Computed properties of Pb6SnS3Se4 (Cm)

The starting structure is that of PbSe (Fm-3m), with 3/7 of the Se replaced by S and 1/7 of the Pb replaced by Sn in one ordered arrangement.

Structure relaxed by PBEsol in the program VASP. Also run on that structure: the hybrid HSE06 (VASP). Relaxed separately: the machine-learned potential MACE-MPA-0.

Computing times, on virtual CPUs of a shared Intel Xeon server
Method | k-points | One run
PBEsol (VASP) | 8×8×4 | 3.8 min on 12 CPUs
r2SCAN (VASP) | 8×8×4 | 11 min on 16 CPUs
TM (VASP) | 8×8×4 | 38 min on 12 CPUs
HSE06 (VASP) | 5×5×2 | 1.9 h on 16 CPUs
MACE-MPA-0 | n/a | under 1 s on 1 CPU
One run is the wall time to compute the 14-atom cell from scratch, at fixed geometry with those k-points, plus any analysis of its bands, orbitals and charges, which differs between methods.

Spin-orbit coupling is left out of the properties listed below, though the crystal holds Pb. The formation energy's elemental references include the S8 molecule.

data_Pb6SnS3Se4
_symmetry_space_group_name_H-M 'Cm'
_symmetry_Int_Tables_number 8
_cell_length_a 18.478
_cell_length_b 4.238
_cell_length_c 10.381
_cell_angle_alpha 90
_cell_angle_beta 112.01
_cell_angle_gamma 90
loop_
_atom_site_label
_atom_site_fract_x
_atom_site_fract_y
_atom_site_fract_z
S1 0.2868 0 0.3635
S2 0.7147 0 0.6477
S3 0.4275 0 0.7829
Se1 0.8541 0 0.0585
Se2 0.149 0 0.9318
Se3 0.5703 0 0.2149
Se4 0.9988 0 0.4983
Sn1 0.285 0 0.8465
Pb1 0.9986 0 0.9918
Pb2 0.4242 0 0.2819
Pb3 0.8552 0 0.5753
Pb4 0.7173 0 0.154
Pb5 0.1472 0 0.4366
Pb6 0.5711 0 0.7162

Sn has 3 S at 2.90 to 2.95 and 3 Se at 2.96 to 2.98 Å.

Method | Band gap (eV) | Formation energy (eV/atom) | Volume per atom (Å³) | Bulk modulus (GPa)
PBEsol | 0.00 | −0.525 | 26.92 | n/a
HSE06 | 0.45 | n/a | n/a | n/a
MACE-MPA-0 | n/a | −0.539 | 28.67 | 42

It has no band gap in PBEsol.

At 0 K, MACE-MPA-0 finds no imaginary vibration in a supercell of 56 atoms.